Computed properties of Ca4LaY3Zn4 (Cm)

This crystal was modelled from CaLaZn (I4mm) by replacing 75% of the La by Y in an ordered pattern.

How was it computed?
We optimised the atoms and lattice with plane-wave r2SCAN, keeping the symmetry. For comparison we relaxed it with the hybrid HISS+SOC and PBEsol.

Computing times, on virtual CPUs of a shared AMD EPYC server
Method | k-points | One run
r2SCAN | 5×5×5 | 3.5 min on 1 CPU
PBEsol | 5×5×5 | 2.2 min on 1 CPU
r2SCAN+SOC | 5×5×5 | 2.1 min on 4 CPUs
HISS+SOC | 5×5×5 | 7.9 min on 16 CPUs
One run is the wall time to compute the 12-atom cell from scratch, at fixed geometry with those k-points, plus any analysis of its bands, orbitals and charges, which differs between methods.

HISS+SOC tends to make a metal's bands too wide and its moments too large, so a GGA is often nearer to measurement. HISS is a doubly range-separated hybrid on PBE, with exact exchange only at middle range. The density of states is a broadened average over interpolated bands, and can be 20% or more from the value at the Fermi level itself.

Where are the atoms?
The crystal is monoclinic (Cm). Its primitive cell in extended XYZ format, in Å:
12
Lattice="-1.8144 -1.8144 -6.5802 -0.0014 7.2537 0.0014 7.2537 -0.0014 0.0014" pbc="T T T"
Ca 7.237 0.015 -0.036
Ca 3.641 0.014 0
Ca 7.235 3.607 -0.056
Ca 3.643 3.609 -0.036
Zn -0.034 0.035 -4.702
Zn 3.661 0.034 -4.683
Zn -0.038 3.59 -4.782
Zn 3.661 3.592 -4.701
Y 5.444 1.817 -3.066
Y 1.809 1.816 -3.078
Y 5.442 5.436 -3.076
La 1.809 5.436 -2.962

What is known of its stability?
At 0 K, r2SCAN finds no imaginary vibration at the zone centre. Its r2SCAN energy of mixing from CaLaZn and CaYZn in the I4mm structure is +9 meV/atom.

What does the calculation predict?
Property | r2SCAN | HISS+SOC | PBEsol
Formation energy (eV/atom) | −0.183 | n/a | −0.152
Volume per atom (Å³) | 28.85 | 29.77 | 27.42
Bulk modulus (GPa) | n/a | n/a | 36
Density of states within 0.4 eV of E_F (states/eV per atom) | 0.88 | 0.71 | 0.95
Shear modulus (GPa) | n/a | n/a | 23
Debye temperature from elasticity (K) | n/a | n/a | 254

It has no band gap in r2SCAN. It has none in HISS+SOC either.